Computed properties of Ag2CdSnTeS2Se (Cm)

This crystal was derived from Ag2CdSnS3Se (Cm) by replacing 33.3% of the S by Te in an ordered pattern.

The geometry is from HSE06 (VASP, 450 eV cutoff) under symmetry constraints. Values from r2SCAN (VASP) and the machine-learned potential PET-OMat-S+D3(BJ) follow a separate relaxation.

Computing times, on virtual CPUs of a shared Intel Xeon server
Method | k-points | One run
HSE06 (VASP) | 2×2×2 | 6.1 min on 1 CPU
r2SCAN (VASP) | 5×5×4 | 5.3 min on 1 CPU
mBJ (VASP) | 5×5×4 | 4 min on 1 CPU
TASK (VASP) | 5×5×4 | 4.7 min on 1 CPU
M06-2X (VASP) | 3×3×2 | 3.5 min on 4 CPUs
PET-OMat-S+D3(BJ) | n/a | under 1 s on 1 CPU
One run is the wall time to compute the 8-atom cell from scratch, at fixed geometry with those k-points, plus any analysis of its bands, orbitals and charges, which differs between methods. Semilocal runs correct the energies, forces and stresses of HSE06 (VASP) for a coarse k-mesh, and a single run's time leaves them out.

Spin-orbit coupling is left out of the properties listed below, though the crystal holds Te. The formation energy's elemental references include the S8 molecule. Optical values are for the mean permittivity over polarisations, from direct transitions, broadened by 0.1 eV or more, and lack excitons, local fields and phonons. They have a k-mesh of their own (8×8×6), which can leave them a few per cent off. For HSE06 they come from its own bands, often on a coarser mesh. The onset of absorption is not the band gap. In tests on known crystals, it was typically 23% too low in PBEsol and 8% too low in r2SCAN, but 9% too high with the hybrid HSE06. The HSE06 k-mesh is coarse, which can put its gap about 0.1 eV off.

{"space_group": "Cm (No. 8)", "abc_angstrom": [8.635, 8.297, 7.525], "angles": [90, 124.6, 90], "sites": [["Te", "2a", 0.8664, 0, 0.7412], ["S", "4b", 0.3699, 0.2352, 0.2403], ["Se", "2a", 0.3653, 0, 0.719], ["Ag", "4b", 0.0107, 0.2644, 0.0194], ["Cd", "2a", 0.9904, 0, 0.4657], ["Sn", "2a", 0.4822, 0, 0.4767]]}

At 0 K, PET-OMat-S+D3(BJ) finds no imaginary vibration in a supercell of 64 atoms. Its HSE06 energy of mixing from Ag2CdSnS3Se and Ag2CdSnTe3Se in the Cm structure is +16 meV/atom.

Band gap (eV): HSE06 gives 0.81, r2SCAN gives 0.20
Formation energy (eV/atom): HSE06 gives −0.396, r2SCAN gives −0.379, PET-OMat-S+D3(BJ) gives −0.293
Volume per atom (Å³): HSE06 gives 27.73, r2SCAN gives 27.50, PET-OMat-S+D3(BJ) gives 26.99
Onset of strong absorption (10 per μm), in eV: HSE06 gives 2.52, r2SCAN gives 1.84

In HSE06 the valence edge is mainly Te p, Se p and Ag d. M06-2X typically makes a semiconductor's gap 2.3 eV too wide. The hybrid M06-2X in the program VASP disagrees on the band gap, giving 3.29 eV.